PbBeS2 (P-6m2)

This crystal was built from PbZnS2 (P-6m2; itself made from GaSe by substitution) by replacing Zn by Be.

The geometry is from rVV10 (420 eV cutoff) under symmetry constraints. Single-point runs followed with the hybrid HSE06.

Computing times, on virtual CPUs of a shared Intel Xeon (Granite Rapids) server
Method | k-points | One run
rVV10 | 12×12×3 | 1.9 min on 1 CPU
HSE06 | 7×7×1 | 3 min on 1 CPU
One run is the wall time to compute the 8-atom cell from scratch, at fixed geometry with those k-points, plus any analysis of its bands, orbitals and charges, which differs between methods.

A machine-learned potential finds that this structure, once disturbed, distorts and gains at least 6 meV per atom. Spin-orbit coupling is left out of the properties listed below, though the crystal holds Pb. The formation energy's elemental references include the S8 molecule. In rVV10, the valence edge lies off the points of symmetry and was only roughly located, which at times puts the hole mass 10% or more off. The geometry comes from the rVV10 functional, which tends to make lattice constants too large, by up to about 3%.

Hexagonal, P-6m2 (No. 187), with a = 3.618 Å, c = 17.821 Å
S 2i (2/3, 1/3, 0.2085), 2h (1/3, 2/3, 0.3873)
Be 2i (2/3, 1/3, 0.3843)
Pb 2g (0, 0, 0.1174)

Be has 3 S at 2.09 Å; Pb has 3 S at 2.65 Å.

Band gap (eV): rVV10 gives 1.01, HSE06 gives 1.68
Formation energy (eV/atom): rVV10 gives −0.592
Volume per atom (Å³): rVV10 gives 25.25
Harmonic-mean electron mass (m_e): rVV10 gives 1.196
Harmonic-mean hole mass (m_e): rVV10 gives 1.49

In rVV10 the gap is nearly direct; the valence edge is mainly S p; the conduction edge is mainly S p and Pb p.